Cd7SSe5Te (R3m)

This crystal was modelled from Pb7SSe5Te (R3m; itself made from PbSe by substitution) by replacing Pb by Cd.

r2SCAN: meta-GGA DFT (VASP), gave the structure
PBEsol: plane-wave DFT (VASP), relaxed for itself
PET-OMat-S: machine-learned potential, relaxed for itself
TASK: meta-GGA DFT (VASP), at the r2SCAN geometry

Computing times, on virtual CPUs of a shared Intel Xeon server
Method | k-points | One run
r2SCAN (VASP) | 8×8×8 | 6.7 min on 12 CPUs
PBEsol (VASP) | 8×8×8 | 5.1 min on 4 CPUs
TASK (VASP) | 8×8×8 | 4.8 min on 6 CPUs
HSE06 (VASP) | 5×5×5 | 2.5 h on 16 CPUs
PET-OMat-S | n/a | under 1 s on 1 CPU
One run is the wall time to compute the 14-atom cell from scratch, at fixed geometry with those k-points, plus any analysis of its bands, orbitals and charges, which differs between methods.

A machine-learned potential finds that this structure, once disturbed, distorts and gains at least 36 meV per atom. The formation energy's elemental references include the S8 molecule. TASK is a meta-GGA for band gaps, whose exchange depends strongly on the kinetic energy density, with LDA correlation. The density of states is a broadened average over interpolated bands, and can be 20% or more from the value at the Fermi level itself.

The crystal is trigonal (R3m). Its primitive cell in extended XYZ format, in Å:
14
Lattice="0 -2.0165 -3.4927 0 -4.033 0 -23.1992 2.0165 1.1642" pbc="T T T"
S -14.945 0 0
Se -21.393 -2.016 -1.164
Se -18.107 -4.033 -2.328
Se -11.784 -2.016 -1.164
Se -8.498 -4.033 -2.328
Se -1.48 -2.016 -1.164
Te -4.989 0 0
Cd -23.005 -4.033 -2.328
Cd -19.735 0 0
Cd -16.47 -2.016 -1.164
Cd -13.438 -4.033 -2.328
Cd -10.172 0 0
Cd -6.892 -2.016 -1.164
Cd -3.085 -4.033 -2.328

Property | Method and value
Formation energy (eV/atom) | r2SCAN gives −0.606, PBEsol gives −0.439, PET-OMat-S gives −0.448
Volume per atom (Å³) | r2SCAN gives 23.34, PBEsol gives 22.63, PET-OMat-S gives 24.00
Density of states within 0.4 eV of E_F (states/eV per atom) | r2SCAN gives 0.12, PBEsol gives 0.21, TASK gives 0.07

It has no band gap in r2SCAN, and the states at the Fermi level are mainly Te p and Cd s.

At 0 K, PET-OMat-S finds it unstable, with imaginary vibration at the zone centre (down to 39i cm⁻¹).